Relaxed structures from a DFT study of interstitial H in SiO2 (P3221)

They can include metastable forms and reference structures, such as a clean host or a free molecule. Learned potentials proposed many of the starting structures, and made any amorphous part.

A periodic cell (HO108Si54, atomic moments summing to 0.5 μB), relaxed in r2SCAN:
163
Lattice="7.3794 -4.2605 -10.8317 0 8.521 -10.8317 7.3794 4.2605 10.8317" pbc="T T T"
O 8.751 5.412 -17.428
O 5.705 3.653 -16.895
Si 6.232 2.269 -16.255
O 7.694 2.498 -15.612
O 7.691 6.018 -15.088
Si 8.689 1.992 -14.441
Si 6.23 6.253 -14.448
Si 11.146 6.256 -14.445
O 8.159 0.608 -13.809
O 5.71 4.864 -13.814
O 10.621 4.872 -13.804
O 8.751 3.109 -13.274
O 6.294 7.368 -13.279
O 11.207 7.373 -13.278
Si 7.237 -0.007 -12.633
Si 4.777 4.25 -12.646
Si 9.686 4.259 -12.637
O 6.3 1.139 -11.993
O 3.843 5.397 -12.009
O 8.751 5.408 -12
O 8.19 -0.612 -11.476
O 5.71 3.639 -11.476
O 10.62 3.645 -11.469
O 3.3 7.905 -11.535
O 8.158 7.907 -11.47
O 13.068 7.898 -11.46
Si 3.788 6.526 -10.856
Si 6.235 2.259 -10.83
Si 8.687 6.524 -10.833
Si 13.588 6.507 -10.829
O 7.696 2.497 -10.193
O 5.242 6.762 -10.203
O 10.149 6.761 -10.195
H 1.718 8.536 -9.912
O 7.659 -2.457 -9.679
O 5.234 1.76 -9.662
O 10.155 1.759 -9.659
O 2.775 6.04 -9.692
O 7.695 6.019 -9.661
O 12.597 6.004 -9.658
Si 6.203 -2.243 -9.029
Si 3.771 1.997 -9.028
Si 8.692 1.992 -9.023
Si 1.322 6.257 -9.028
Si 6.232 6.259 -9.028
Si 11.138 6.254 -9.022
O 8.16 0.607 -8.392
O 5.699 4.877 -8.393
O 10.611 4.871 -8.384
O 8.16 9.133 -8.388
O 13.064 9.147 -8.398
O 3.314 9.132 -8.314
O 6.27 -1.135 -7.855
O 3.833 3.115 -7.861
O 8.75 3.105 -7.852
O 6.292 7.373 -7.858
O 11.207 7.373 -7.858
O 1.399 7.358 -7.839
Si 7.22 0.004 -7.223
Si 4.766 4.265 -7.223
Si 9.68 4.258 -7.214
Si 2.324 8.516 -7.194
Si 7.224 8.523 -7.22
Si 12.14 8.526 -7.225
O 6.293 1.16 -6.589
O 11.219 1.157 -6.579
O 3.832 5.415 -6.584
O 8.744 5.408 -6.582
O 13.68 5.419 -6.596
O 6.292 9.674 -6.584
O 11.204 9.67 -6.582
O 3.238 -0.612 -6.053
O 8.154 -0.613 -6.057
O 5.704 3.657 -6.055
O 0.779 3.651 -6.048
O 10.618 3.652 -6.045
O 3.229 7.906 -6.005
O 8.155 7.909 -6.049
Si 3.766 -1.996 -5.415
Si 8.688 -1.995 -5.423
Si 1.309 2.266 -5.417
Si 6.234 2.273 -5.42
Si 11.15 2.269 -5.408
Si 3.771 6.515 -5.4
Si 8.687 6.525 -5.416
O 5.23 -1.762 -4.781
O 10.15 -1.763 -4.785
O 2.775 2.512 -4.791
O 7.697 2.502 -4.784
O 12.612 2.501 -4.768
O 5.236 6.749 -4.773
O 10.152 6.76 -4.785
O 5.237 1.77 -4.253
O 12.612 6.019 -4.26
O 10.153 1.76 -4.242
O 2.776 6.003 -4.234
O 7.697 6.018 -4.242
O 5.23 10.282 -4.247
O 10.151 10.281 -4.244
Si 3.771 2.002 -3.624
Si 8.688 1.995 -3.611
Si 13.613 1.991 -3.604
Si 6.235 6.247 -3.605
Si 11.15 6.252 -3.62
Si 8.688 10.514 -3.607
O 3.235 0.612 -3.014
O 8.161 0.611 -2.976
O 13.086 0.608 -2.964
O 5.706 4.863 -2.97
O 10.62 4.869 -2.981
O 8.157 9.132 -2.969
O 3.831 3.106 -2.443
O 8.743 3.114 -2.446
O 13.679 3.103 -2.432
O 6.293 7.363 -2.437
O 11.218 7.364 -2.449
O 8.75 11.631 -2.438
Si 2.32 0.003 -1.831
Si 7.226 -0.003 -1.809
Si 12.142 -0.004 -1.801
Si 4.766 4.255 -1.803
Si 9.679 4.264 -1.813
Si 7.221 8.518 -1.803
O 6.292 1.148 -1.172
O 11.209 1.15 -1.17
O 1.393 1.161 -1.189
O 3.833 5.407 -1.167
O 8.75 5.418 -1.178
O 6.274 9.659 -1.172
O 5.696 3.643 -0.632
O 10.606 3.65 -0.642
O 8.158 7.914 -0.633
Si 1.317 2.259 0.001
Si 6.231 2.259 0
Si 11.135 2.268 -0.006
Si 3.771 6.523 0.002
Si 8.692 6.528 -0.003
O 7.692 2.499 0.634
O 12.591 2.522 0.633
O 5.234 6.76 0.636
O 10.155 6.76 0.632
O 7.668 10.978 0.649
O 2.769 2.47 0.671
O 5.24 1.754 1.172
O 10.146 1.758 1.166
O 7.696 6.022 1.165
Si 3.788 1.99 1.831
Si 8.686 1.995 1.805
Si 6.235 6.261 1.804
O 10.622 4.875 2.443
O 8.19 9.129 2.449
O 5.712 4.88 2.45
O 3.844 3.124 2.979
O 8.75 3.113 2.972
O 6.3 7.382 2.966
Si 4.777 4.27 3.619
Si 9.685 4.261 3.609
Si 7.237 8.527 3.607
O 8.751 5.412 4.245
O 5.708 3.655 4.788
Si 6.23 2.266 5.419
O 7.692 2.497 6.056
O 7.694 6.019 6.584

A periodic cell (HO48Si24, charge +1), relaxed in r2SCAN:
73
Lattice="-4.9196 -8.521 0 -9.8392 0 0 0 0 -10.8317" pbc="T T T"
Si -8.526 -6.285 -10.82
Si -6.054 -2.022 -10.74
O -11.974 -6.043 -10.27
O -9.445 -1.736 -10.292
O -7.052 -6.084 -10.189
O -4.559 -1.824 -10.178
O -4.569 -6.823 -9.676
O -2.042 -2.477 -9.691
O -9.523 -6.77 -9.641
O -6.995 -2.393 -9.424
Si -11.003 -6.499 -9.063
Si -6.031 -6.578 -9.047
Si -3.496 -2.272 -9.047
Si -8.578 -2.179 -9.013
O -11.574 -7.857 -8.396
O -3.977 -3.687 -8.4
O -9.089 -3.561 -8.372
O -6.538 -7.926 -8.334
O -10.971 -5.355 -7.92
O -5.927 -5.401 -7.914
O -3.499 -1.173 -7.867
O -8.582 -1.046 -7.856
H -6.406 -2.668 -7.701
Si -4.927 -4.329 -7.294
Si -12.536 -8.427 -7.241
Si -10.04 -4.232 -7.239
Si -2.601 -0.005 -7.197
O -5.968 -3.005 -6.838
O -8.486 -7.374 -6.614
O -13.423 -7.272 -6.562
O -10.989 -3.11 -6.577
O -9.093 -4.873 -6.098
O -6.662 -0.602 -6.115
O -4.19 -4.798 -5.962
O -1.729 -0.62 -5.984
Si -8.564 -6.253 -5.448
Si -1.217 -2.025 -5.378
Si -6.111 -1.938 -5.448
Si -3.645 -6.213 -5.336
O -7.1 -5.995 -4.818
O -4.65 -1.815 -4.837
O -12.024 -6.008 -4.707
O -9.595 -1.811 -4.733
O -7.128 -2.611 -4.422
O -9.557 -6.773 -4.285
O -4.661 -6.719 -4.203
O -2.23 -2.566 -4.236
Si -10.99 -6.555 -3.582
Si -6.151 -6.51 -3.613
Si -8.54 -2.357 -3.643
Si -3.684 -2.292 -3.601
O -11.484 -7.97 -2.974
O -6.681 -7.912 -3.028
O -9.014 -3.754 -3.003
O -4.302 -3.623 -2.946
O -8.362 -1.265 -2.47
O -3.619 -1.15 -2.464
O -10.9 -5.472 -2.39
O -6.133 -5.416 -2.421
Si -9.953 -4.308 -1.802
Si -5.173 -4.302 -1.76
Si -7.495 -0.079 -1.807
Si -2.657 -0.012 -1.836
O -13.384 -7.466 -1.193
O -8.498 -7.397 -1.16
O -10.869 -3.111 -1.225
O -6.096 -3.213 -0.996
O -4.17 -4.956 -0.68
O -1.674 -0.622 -0.701
O -9.031 -4.881 -0.603
O -6.59 -0.669 -0.595
Si -10.929 -1.984 -0.076
Si -13.44 -6.324 -0.05

A periodic cell (HO48Si24, charge +1), relaxed in r2SCAN:
73
Lattice="-4.9196 -8.521 0 -9.8392 0 0 0 0 -10.8317" pbc="T T T"
Si -13.447 -6.268 -10.804
O -4.584 -1.791 -10.377
O -11.969 -6.023 -10.212
O -7.027 -5.984 -10.176
O -9.463 -1.789 -10.146
O -9.501 -6.76 -9.699
O -2.15 -2.454 -9.737
O -4.58 -6.741 -9.603
O -7.014 -2.513 -9.576
Si -10.962 -6.531 -9.05
Si -6.05 -6.489 -8.988
Si -3.559 -2.263 -9.028
Si -8.503 -2.275 -8.937
O -4.201 -3.596 -8.453
O -11.477 -7.935 -8.435
O -6.598 -7.871 -8.361
O -9.041 -3.652 -8.316
O -3.598 -1.071 -7.971
O -10.913 -5.426 -7.872
O -6.007 -5.363 -7.825
O -8.42 -1.146 -7.799
Si -12.397 -8.488 -7.221
Si -7.573 -8.483 -7.232
Si -10.021 -4.276 -7.182
Si -5.065 -4.216 -7.205
O -8.528 -7.357 -6.598
O -13.325 -7.312 -6.631
O -11.004 -3.136 -6.587
O -5.934 -3.033 -6.549
O -4.072 -4.816 -6.084
O -1.78 -0.653 -6.07
O -9.121 -4.875 -5.985
O -6.535 -0.537 -6.036
Si -8.562 -6.268 -5.397
Si -13.408 -6.216 -5.449
Si -1.209 -2.013 -5.417
Si -6.046 -1.923 -5.373
O -11.963 -5.99 -4.771
O -7.075 -6.044 -4.812
O -9.57 -1.766 -4.822
O -4.618 -1.679 -4.654
O -4.594 -6.742 -4.309
O -7.09 -2.442 -4.257
O -9.52 -6.8 -4.207
O -2.169 -2.486 -4.199
Si -6.059 -6.56 -3.673
Si -8.57 -2.257 -3.651
Si -10.991 -6.529 -3.597
Si -3.617 -2.265 -3.533
O -6.579 -7.971 -3.062
O -11.563 -7.906 -2.971
O -9.059 -3.658 -3.02
O -4.181 -3.651 -2.94
O -6.005 -5.495 -2.454
O -8.547 -1.145 -2.466
O -10.913 -5.428 -2.414
O -3.494 -1.221 -2.261
Si -7.423 -8.516 -1.811
Si -9.953 -4.276 -1.826
Si -5.101 -4.338 -1.807
Si -7.599 -0.007 -1.834
O -6.092 -3.222 -1.16
O -10.857 -3.111 -1.166
O -13.42 -7.399 -1.131
O -8.368 -7.396 -1.144
O -8.983 -4.874 -0.677
O -6.65 -0.688 -0.687
O -4.161 -4.894 -0.621
O -1.54 -0.584 -0.649
H -4.089 -1.435 -0.352
Si -6.224 -2.085 -0.055
Si -8.473 -6.245 -0.005
Si -10.891 -1.988 -0.019

A periodic cell (HO108Si54, charge -1), relaxed in r2SCAN:
163
Lattice="7.3794 -4.2605 -10.8317 0 8.521 -10.8317 7.3794 4.2605 10.8317" pbc="T T T"
O 8.761 5.385 -17.394
O 5.689 3.615 -16.875
Si 6.228 2.228 -16.247
O 7.702 2.455 -15.645
O 7.702 5.998 -15.06
Si 8.687 2.025 -14.43
Si 6.243 6.234 -14.42
Si 11.146 6.284 -14.447
O 8.162 0.647 -13.774
O 5.714 4.858 -13.771
O 10.601 4.916 -13.818
O 8.697 3.221 -13.356
O 6.299 7.36 -13.262
O 11.208 7.41 -13.288
Si 7.244 0.033 -12.598
Si 4.78 4.252 -12.6
Si 9.664 4.304 -12.637
O 3.832 5.401 -11.981
O 8.697 5.467 -12.042
O 6.33 1.177 -11.93
H 9.492 1.662 -11.475
O 10.592 3.752 -11.46
O 3.235 7.896 -11.46
O 8.133 -0.659 -11.445
O 5.702 3.659 -11.416
O 8.148 7.929 -11.424
O 13.06 7.884 -11.45
Si 10.813 2.173 -10.941
Si 8.675 -2.026 -10.805
Si 6.232 2.282 -10.754
Si 3.758 6.515 -10.812
Si 8.671 6.522 -10.825
Si 13.586 6.49 -10.828
O 10.135 6.738 -10.185
O 5.214 6.759 -10.164
O 7.635 2.548 -10.025
O 5.167 1.756 -9.656
O 2.752 6.008 -9.654
O 7.675 6.014 -9.654
O 12.591 5.98 -9.663
O 7.684 -2.535 -9.632
O 10.209 1.882 -9.369
Si 6.22 -2.29 -9.003
Si 3.717 1.986 -8.999
Si 1.288 6.236 -9.014
Si 6.219 6.247 -9.004
Si 11.127 6.201 -9.025
Si 8.687 2.014 -8.906
O 8.138 0.589 -8.353
O 10.581 4.834 -8.378
O 5.677 4.867 -8.372
O 3.246 9.113 -8.374
O 8.167 9.108 -8.379
O 13.066 9.103 -8.382
O 11.206 7.329 -7.859
O 6.273 -1.184 -7.826
O 3.804 3.101 -7.829
O 1.373 7.355 -7.846
O 6.297 7.357 -7.829
O 8.649 3.108 -7.697
Si 7.203 -0.024 -7.198
Si 4.751 4.244 -7.201
Si 9.67 4.242 -7.183
Si 2.316 8.497 -7.204
Si 7.233 8.512 -7.203
Si 12.134 8.478 -7.217
O 6.271 1.127 -6.565
O 3.818 5.388 -6.556
O 13.634 5.381 -6.588
O 8.791 5.45 -6.576
O 11.207 9.633 -6.573
O 6.296 9.661 -6.573
O 11.19 1.116 -6.513
O 0.723 3.6 -6.081
O 3.253 -0.648 -6.038
O 8.128 -0.638 -6.024
O 5.697 3.629 -6.046
O 10.627 3.65 -6.018
O 3.264 7.886 -6.044
O 8.19 7.935 -6.036
Si 3.776 -2.033 -5.404
Si 8.69 -2.012 -5.402
Si 6.222 2.249 -5.403
Si 1.292 2.259 -5.396
Si 11.144 2.262 -5.381
Si 3.78 6.504 -5.385
Si 8.739 6.556 -5.409
O 5.236 -1.803 -4.761
O 10.154 -1.732 -4.791
O 2.752 2.518 -4.755
O 7.68 2.478 -4.754
O 5.253 6.704 -4.762
O 10.201 6.788 -4.767
O 12.608 2.504 -4.748
O 5.212 1.733 -4.254
O 7.755 6.039 -4.25
O 10.15 1.775 -4.199
O 2.772 6.027 -4.222
O 12.631 6 -4.217
O 5.232 10.308 -4.249
O 10.148 10.257 -4.24
Si 3.767 2.014 -3.595
Si 8.68 1.997 -3.58
Si 13.609 2.03 -3.572
Si 6.283 6.199 -3.616
Si 11.169 6.253 -3.586
Si 8.684 10.51 -3.612
O 5.884 4.736 -3.064
O 3.233 0.632 -2.952
O 10.61 4.879 -2.951
O 8.143 9.131 -2.985
O 8.161 0.611 -2.941
O 13.099 0.645 -2.922
O 6.333 7.322 -2.456
O 3.896 3.129 -2.441
O 8.741 3.115 -2.415
O 13.663 3.168 -2.427
O 11.235 7.359 -2.409
O 8.758 11.627 -2.447
Si 4.897 4.27 -1.855
Si 2.304 -0.007 -1.796
Si 7.222 -0.009 -1.78
Si 12.146 0.009 -1.783
Si 9.673 4.269 -1.781
Si 7.217 8.501 -1.815
O 4.151 5.552 -1.348
O 6.284 9.659 -1.186
O 1.358 1.121 -1.143
O 6.27 1.123 -1.146
O 11.21 1.153 -1.141
O 8.738 5.412 -1.144
O 5.753 3.624 -0.641
O 10.612 3.651 -0.615
O 8.177 7.931 -0.649
Si 6.229 2.247 0.017
Si 11.146 2.27 0.023
Si 8.61 6.53 0.023
O 5.005 6.732 0.597
O 2.757 2.474 0.661
O 7.695 2.463 0.655
O 12.61 2.494 0.661
O 10.058 6.744 0.706
O 7.666 10.999 0.651
O 7.535 6.057 1.114
O 5.226 1.759 1.189
O 10.158 1.76 1.196
Si 6.033 6.29 1.711
Si 3.763 1.987 1.829
Si 8.69 1.976 1.826
O 5.642 4.888 2.438
O 10.597 4.854 2.474
O 8.137 9.114 2.451
O 6.199 7.387 2.916
O 3.812 3.091 3.005
O 8.743 3.082 3.005
Si 9.677 4.231 3.645
Si 4.743 4.267 3.612
Si 7.165 8.48 3.582
O 8.75 5.369 4.303
O 5.712 3.649 4.758
Si 6.232 2.275 5.411
O 7.696 2.508 6.049
O 7.69 6.038 6.626

A periodic cell (HO48Si24, charge -1), relaxed in r2SCAN:
73
Lattice="-4.9196 -8.521 0 -9.8392 0 0 0 0 -10.8317" pbc="T T T"
H -14.276 -7.823 -10.791
Si -8.492 -6.285 -10.784
O -12.027 -6.231 -10.249
O -9.62 -1.851 -10.168
O -4.669 -1.711 -10.214
O -7.033 -6.064 -10.143
O -2.256 -2.604 -9.704
O -7.116 -2.482 -9.717
O -9.522 -6.763 -9.638
O -4.49 -6.245 -9.276
Si -11.028 -6.569 -9.062
Si -8.558 -2.279 -9.035
Si -3.69 -2.254 -9.048
Si -6.023 -6.405 -8.908
O -6.44 -7.884 -8.357
O -9.051 -3.667 -8.38
O -11.457 -7.948 -8.326
O -4.313 -3.54 -8.326
O -10.976 -5.402 -7.922
O -8.466 -1.16 -7.869
O -3.486 -1.095 -7.944
O -6.252 -5.328 -7.702
Si -7.459 -8.505 -7.273
Si -10.031 -4.283 -7.255
Si -5.181 -4.244 -7.163
Si -7.532 -0.017 -7.208
O -8.41 -7.344 -6.691
O -13.395 -7.399 -6.572
O -10.956 -3.124 -6.608
O -6.093 -3.118 -6.463
O -9.108 -4.886 -6.074
O -4.161 -4.89 -6.076
O -6.626 -0.616 -6.01
O -1.702 -0.636 -6.048
Si -8.515 -6.267 -5.499
Si -3.627 -6.268 -5.422
Si -1.173 -2.025 -5.423
Si -6.1 -1.977 -5.335
O -12.008 -6.047 -4.763
O -7.078 -6.032 -4.817
O -9.546 -1.801 -4.791
O -4.609 -1.796 -4.757
O -9.51 -6.842 -4.379
O -4.647 -6.779 -4.28
O -2.16 -2.53 -4.246
O -7.081 -2.44 -4.145
Si -10.942 -6.614 -3.676
Si -6.098 -6.527 -3.63
Si -3.62 -2.308 -3.586
Si -8.565 -2.205 -3.567
O -11.347 -8.086 -3.144
O -6.617 -7.91 -2.973
O -4.114 -3.687 -2.921
O -9.05 -3.587 -2.904
O -10.763 -5.516 -2.509
O -6.075 -5.377 -2.507
O -3.565 -1.158 -2.453
O -8.541 -1.016 -2.478
Si -12.392 -8.428 -1.935
Si -9.957 -4.33 -1.795
Si -5.088 -4.321 -1.773
Si -2.615 -0.031 -1.804
O -13.03 -7.021 -1.574
O -10.969 -3.248 -1.151
O -6.004 -3.113 -1.19
O -8.434 -7.406 -1.121
O -1.702 -0.726 -0.672
O -6.659 -0.605 -0.705
O -4.29 -5.027 -0.597
O -9.004 -4.904 -0.622
Si -6.117 -1.974 -0.055
Si -13.576 -6.496 0
Si -1.218 -2.109 -0.008

A periodic cell (HO48Si24, charge +1), relaxed in HSE06:
73
Lattice="-4.9196 -8.521 0 -9.8392 0 0 0 0 -10.8317" pbc="T T T"
Si -8.566 -6.294 -10.793
Si -6.023 -1.979 -10.786
O -9.478 -1.702 -10.308
O -11.972 -6.227 -10.18
O -7.086 -6.017 -10.226
O -4.602 -1.656 -10.115
O -4.633 -6.881 -9.786
O -7.062 -2.481 -9.661
O -2.105 -2.274 -9.666
O -9.498 -6.824 -9.585
Si -6.046 -6.533 -9.109
Si -8.547 -2.226 -9.097
Si -10.972 -6.603 -8.976
Si -3.556 -2.133 -8.99
O -9.124 -3.6 -8.486
O -6.593 -7.869 -8.405
O -3.994 -3.573 -8.412
O -11.437 -7.951 -8.217
O -5.873 -5.388 -7.988
O -10.947 -5.402 -7.894
O -8.514 -1.123 -7.915
O -3.536 -1.064 -7.772
Si -4.953 -4.259 -7.327
Si -10.035 -4.216 -7.311
Si -7.464 -8.451 -7.191
Si -7.592 -0.035 -7.183
O -10.975 -3.089 -6.651
O -5.946 -3.14 -6.695
O -13.43 -7.397 -6.564
O -8.291 -7.268 -6.471
O -4.089 -4.858 -6.11
O -9.065 -4.773 -6.136
O -1.583 -0.57 -6.068
O -6.819 -0.76 -5.937
Si -6.097 -2.105 -5.502
Si -1.189 -2.002 -5.469
Si -3.654 -6.251 -5.433
Si -8.537 -6.1 -5.408
O -9.576 -1.853 -4.764
O -12.059 -6.054 -4.743
O -7.154 -5.593 -4.65
O -4.778 -1.825 -4.673
H -7.159 -3.973 -4.516
O -7.196 -2.936 -4.436
O -4.749 -6.685 -4.33
O -9.546 -6.611 -4.274
O -2.24 -2.47 -4.345
Si -11.007 -6.487 -3.607
Si -6.136 -6.381 -3.596
Si -8.614 -2.376 -3.614
Si -3.644 -2.27 -3.598
O -6.786 -7.757 -3.097
O -11.386 -7.919 -2.988
O -9.089 -3.709 -2.897
O -4.081 -3.666 -2.937
O -8.226 -1.226 -2.6
O -3.556 -1.127 -2.474
O -11.012 -5.391 -2.423
O -5.964 -5.369 -2.365
Si -7.57 -8.466 -1.866
Si -7.418 -0.032 -1.859
Si -10.07 -4.292 -1.731
Si -4.967 -4.271 -1.73
O -13.348 -7.446 -1.273
O -8.52 -7.396 -1.139
O -10.968 -3.096 -1.148
O -5.875 -3.116 -1.087
O -1.594 -0.548 -0.805
O -9.16 -4.924 -0.57
O -4.015 -4.943 -0.628
O -6.555 -0.631 -0.649
Si -13.408 -6.381 -0.052
Si -1.129 -1.899 -0.057

A periodic cell (HO48Si24, net moment 1 μB), relaxed in HSE06:
73
Lattice="-4.9196 -8.521 0 -9.8392 0 0 0 0 -10.8317" pbc="T T T"
Si -1.178 -2.032 -10.82
O -7.105 -5.988 -10.204
O -9.56 -1.819 -10.178
O -4.609 -1.754 -10.193
O -12.002 -6.067 -10.143
H -13.031 -8.507 -9.91
O -9.534 -6.783 -9.676
O -4.656 -6.707 -9.696
O -7.074 -2.478 -9.713
O -2.171 -2.518 -9.649
Si -10.969 -6.531 -8.995
Si -6.106 -6.484 -9.042
Si -8.514 -2.261 -9.032
Si -3.625 -2.252 -9.017
O -6.611 -7.872 -8.401
O -8.993 -3.645 -8.367
O -4.16 -3.621 -8.368
O -11.43 -7.901 -8.286
O -10.887 -5.379 -7.873
O -6.042 -5.374 -7.875
O -8.432 -1.149 -7.861
O -3.546 -1.124 -7.867
Si -7.525 -8.504 -7.232
Si -9.95 -4.248 -7.22
Si -5.1 -4.247 -7.218
Si -7.517 -0.005 -7.19
O -13.397 -7.374 -6.607
O -8.456 -7.371 -6.57
O -10.892 -3.103 -6.594
O -6.028 -3.105 -6.57
O -4.178 -4.888 -6.062
O -1.659 -0.608 -6.085
O -9.034 -4.87 -6.047
O -6.643 -0.626 -5.989
Si -8.532 -6.257 -5.406
Si -3.636 -6.267 -5.436
Si -10.984 -1.987 -5.434
Si -6.099 -2.014 -5.384
O -12.017 -6.012 -4.806
O -4.639 -1.771 -4.757
O -9.537 -1.748 -4.772
O -7.086 -6.031 -4.741
O -4.625 -6.791 -4.276
O -9.557 -6.747 -4.264
O -2.163 -2.486 -4.288
O -7.095 -2.538 -4.228
Si -11.021 -6.514 -3.642
Si -6.065 -6.54 -3.602
Si -8.554 -2.268 -3.604
Si -3.609 -2.263 -3.619
O -11.542 -7.903 -3.023
O -6.577 -7.92 -2.953
O -4.105 -3.654 -2.982
O -9.104 -3.639 -2.969
O -10.968 -5.408 -2.468
O -3.533 -1.152 -2.453
O -5.959 -5.426 -2.443
O -8.473 -1.152 -2.442
Si -10.033 -4.274 -1.814
Si -5.022 -4.28 -1.813
Si -7.517 -0.007 -1.839
Si -2.6 -0.016 -1.798
O -13.357 -7.384 -1.174
O -8.456 -7.392 -1.167
O -5.965 -3.152 -1.162
O -10.968 -3.142 -1.157
O -9.1 -4.905 -0.662
O -4.066 -4.884 -0.666
O -6.528 -0.638 -0.731
O -1.684 -0.643 -0.628
Si -13.439 -6.274 -0.002
Si -8.552 -6.27 -0.014
Si -6.048 -2.007 -0.034

A periodic cell (HO48Si24, charge -1), relaxed in HSE06:
73
Lattice="-4.9196 -8.521 0 -9.8392 0 0 0 0 -10.8317" pbc="T T T"
Si -1.192 -2.031 -10.816
Si -13.307 -6.65 -10.703
H -12.921 -8.012 -10.157
O -7.091 -5.976 -10.227
O -9.574 -1.795 -10.194
O -4.609 -1.704 -10.187
O -11.904 -5.933 -10.131
O -9.476 -6.79 -9.656
O -7.076 -2.411 -9.747
O -2.183 -2.483 -9.629
O -4.666 -6.619 -9.545
Si -8.504 -2.184 -9.059
Si -10.926 -6.495 -9.003
Si -6.128 -6.443 -9.016
Si -3.648 -2.236 -9.011
O -6.68 -7.832 -8.387
O -8.969 -3.56 -8.354
O -4.198 -3.606 -8.376
O -11.337 -7.859 -8.238
O -8.416 -1.066 -7.904
O -10.802 -5.368 -7.847
O -6.15 -5.33 -7.834
O -3.577 -1.123 -7.841
Si -12.394 -8.484 -7.208
Si -7.572 -8.481 -7.223
Si -9.912 -4.203 -7.219
Si -5.139 -4.237 -7.231
O -13.35 -7.337 -6.61
O -10.904 -3.091 -6.603
O -6.039 -3.074 -6.588
O -8.491 -7.348 -6.544
O -4.209 -4.875 -6.074
O -1.711 -0.602 -6.075
O -8.985 -4.805 -6.04
O -6.655 -0.632 -5.981
Si -8.532 -6.212 -5.401
Si -3.645 -6.243 -5.441
Si -6.147 -2.03 -5.371
Si -1.208 -1.99 -5.435
O -12.048 -5.952 -4.774
O -9.611 -1.752 -4.757
O -7.09 -6.022 -4.721
O -4.719 -1.855 -4.657
O -4.648 -6.812 -4.319
O -9.576 -6.684 -4.277
O -7.185 -2.606 -4.285
O -2.23 -2.52 -4.31
Si -6.059 -6.551 -3.593
Si -11.047 -6.528 -3.645
Si -8.617 -2.314 -3.619
Si -3.644 -2.339 -3.555
O -11.514 -7.986 -3.155
O -6.597 -7.944 -2.982
O -9.185 -3.678 -2.985
O -4.037 -3.727 -2.857
O -8.479 -1.206 -2.471
O -10.982 -5.481 -2.42
O -5.937 -5.46 -2.431
O -3.539 -1.177 -2.438
Si -7.5 -0.039 -1.931
Si -10.076 -4.312 -1.794
Si -2.609 -0.026 -1.81
Si -4.915 -4.447 -1.674
O -13.301 -7.336 -1.418
O -8.451 -7.389 -1.183
O -5.864 -3.284 -1.056
O -10.989 -3.16 -1.138
O -6.464 -0.726 -0.895
O -9.098 -4.907 -0.662
O -4.033 -5.153 -0.577
O -1.688 -0.649 -0.644
Si -6.018 -2.029 -0.072
Si -8.536 -6.271 -0.018

A periodic cell (HO48Si24, charge +1), relaxed in DD-RSH-CAM:
73
Lattice="-4.9196 -8.521 0 -9.8392 0 0 0 0 -10.8317" pbc="T T T"
Si -8.581 -6.328 -10.787
Si -6.035 -2.013 -10.781
O -9.544 -1.693 -10.258
O -7.148 -6.037 -10.166
O -12.038 -6.277 -10.124
O -4.679 -1.653 -10.04
O -4.701 -6.877 -9.856
O -7.128 -2.465 -9.716
O -2.177 -2.232 -9.725
O -9.561 -6.83 -9.634
Si -6.052 -6.504 -9.112
Si -8.568 -2.191 -9.1
Si -10.989 -6.592 -8.97
Si -3.574 -2.084 -8.986
O -9.123 -3.529 -8.441
O -6.553 -7.795 -8.337
O -3.972 -3.487 -8.344
O -11.417 -7.891 -8.146
O -5.806 -5.326 -8.069
O -10.909 -5.361 -7.958
O -8.463 -1.073 -7.968
O -3.49 -0.995 -7.817
Si -4.912 -4.254 -7.329
Si -10.01 -4.22 -7.319
Si -7.419 -8.442 -7.18
Si -7.564 -0.04 -7.173
O -5.906 -3.204 -6.625
O -10.937 -3.149 -6.597
O -13.392 -7.452 -6.498
O -8.227 -7.313 -6.398
O -4.051 -4.927 -6.177
O -9.038 -4.841 -6.207
O -1.551 -0.638 -6.123
O -6.812 -0.828 -5.981
Si -6.116 -2.146 -5.49
Si -1.21 -2.037 -5.469
Si -3.671 -6.278 -5.432
Si -8.543 -6.121 -5.412
O -12.133 -6.071 -4.673
O -9.646 -1.894 -4.709
O -7.217 -5.603 -4.617
O -4.857 -1.866 -4.606
H -7.251 -3.918 -4.517
O -7.262 -2.931 -4.465
O -4.823 -6.648 -4.393
O -2.322 -2.451 -4.414
O -9.611 -6.582 -4.337
Si -11.019 -6.455 -3.609
Si -6.161 -6.341 -3.608
Si -8.627 -2.351 -3.606
Si -3.664 -2.243 -3.597
O -6.771 -7.693 -3.05
O -11.352 -7.85 -2.931
O -4.041 -3.598 -2.868
O -9.056 -3.639 -2.822
O -8.168 -1.17 -2.696
O -10.96 -5.336 -2.476
O -3.526 -1.067 -2.544
O -5.921 -5.305 -2.434
Si -7.542 -8.461 -1.877
Si -7.376 -0.041 -1.874
Si -10.038 -4.292 -1.721
Si -4.923 -4.279 -1.728
O -13.301 -7.515 -1.228
O -8.466 -7.445 -1.085
O -10.926 -3.145 -1.083
O -5.806 -3.185 -0.998
O -1.578 -0.617 -0.879
O -3.982 -5.029 -0.699
O -6.529 -0.717 -0.724
O -9.147 -4.991 -0.613
Si -13.421 -6.43 -0.057
Si -1.147 -1.915 -0.063
